Relaxed structures: ScInAl2O6

In ScInAl2O6, every In atom was replaced by Ga or Y. Each began in the structure of ScInAl2O6, and the atoms and the lattice relaxed within its symmetry.

ScInAl2O6 (P-3m1), relaxed in LAK (VASP):
{"group": "P-3m1", "cell": {"a": 3.258, "c": 11.764}, "sites": [["Al", "2d", "1/3", "2/3", 0.2452], ["In", "1b", 0, 0, 0.5], ["O", "2c", 0, 0, 0.2447], ["O", "2d", "1/3", "2/3", 0.0868], ["O", "2d", "1/3", "2/3", 0.4056], ["Sc", "1a", 0, 0, 0]]}

ScInAl2O6 (P-3m1), relaxed in LDA (CP2K):
{"group": "P-3m1", "cell": {"a": 3.217, "c": 11.554}, "sites": [["Al", "2d", "1/3", "2/3", 0.2433], ["In", "1b", 0, 0, 0.5], ["O", "2c", 0, 0, 0.2426], ["O", "2d", "1/3", "2/3", 0.0846], ["O", "2d", "1/3", "2/3", 0.4051], ["Sc", "1a", 0, 0, 0]]}

ScGaAl2O6 (P-3m1), relaxed in LAK (VASP):
{"group": "P-3m1", "cell": {"a": 3.155, "c": 11.728}, "sites": [["Al", "2d", "1/3", "2/3", 0.2532], ["Ga", "1b", 0, 0, 0.5], ["O", "2c", 0, 0, 0.2529], ["O", "2d", "1/3", "2/3", 0.0914], ["O", "2d", "1/3", "2/3", 0.4169], ["Sc", "1a", 0, 0, 0]]}

ScGaAl2O6 (P-3m1), relaxed in LDA (CP2K):
{"group": "P-3m1", "cell": {"a": 3.118, "c": 11.515}, "sites": [["Al", "2d", "1/3", "2/3", 0.2518], ["Ga", "1b", 0, 0, 0.5], ["O", "2c", 0, 0, 0.2514], ["O", "2d", "1/3", "2/3", 0.0896], ["O", "2d", "1/3", "2/3", 0.4165], ["Sc", "1a", 0, 0, 0]]}

ScYAl2O6 (P-3m1), unstable to distortion according to a learned potential, relaxed in LAK (VASP):
{"group": "P-3m1", "cell": {"a": 3.352, "c": 11.551}, "sites": [["Al", "2d", "1/3", "2/3", 0.2428], ["O", "2c", 0, 0, 0.2427], ["O", "2d", "1/3", "2/3", 0.0841], ["O", "2d", "1/3", "2/3", 0.4024], ["Sc", "1a", 0, 0, 0], ["Y", "1b", 0, 0, 0.5]]}

ScYAl2O6 (P-3m1), unstable to distortion according to a learned potential, relaxed in LDA (CP2K):
{"group": "P-3m1", "cell": {"a": 3.307, "c": 11.27}, "sites": [["Al", "2d", "1/3", "2/3", 0.2425], ["O", "2c", 0, 0, 0.2423], ["O", "2d", "1/3", "2/3", 0.0824], ["O", "2d", "1/3", "2/3", 0.4038], ["Sc", "1a", 0, 0, 0], ["Y", "1b", 0, 0, 0.5]]}

ScGaAl2O6 (P-3m1), held on the lattice of ScInAl2O6, relaxed in LAK (VASP):
{"group": "P-3m1", "cell": {"a": 3.258, "c": 11.761}, "sites": [["Al", "2d", "1/3", "2/3", 0.2519], ["Ga", "1b", 0, 0, 0.5], ["O", "2c", 0, 0, 0.2515], ["O", "2d", "1/3", "2/3", 0.0897], ["O", "2d", "1/3", "2/3", 0.4171], ["Sc", "1a", 0, 0, 0]]}

ScGaAl2O6 (P-3m1), held on the lattice of ScInAl2O6, relaxed in LDA (CP2K):
{"group": "P-3m1", "cell": {"a": 3.217, "c": 11.554}, "sites": [["Al", "2d", "1/3", "2/3", 0.2509], ["Ga", "1b", 0, 0, 0.5], ["O", "2c", 0, 0, 0.2503], ["O", "2d", "1/3", "2/3", 0.088], ["O", "2d", "1/3", "2/3", 0.417], ["Sc", "1a", 0, 0, 0]]}
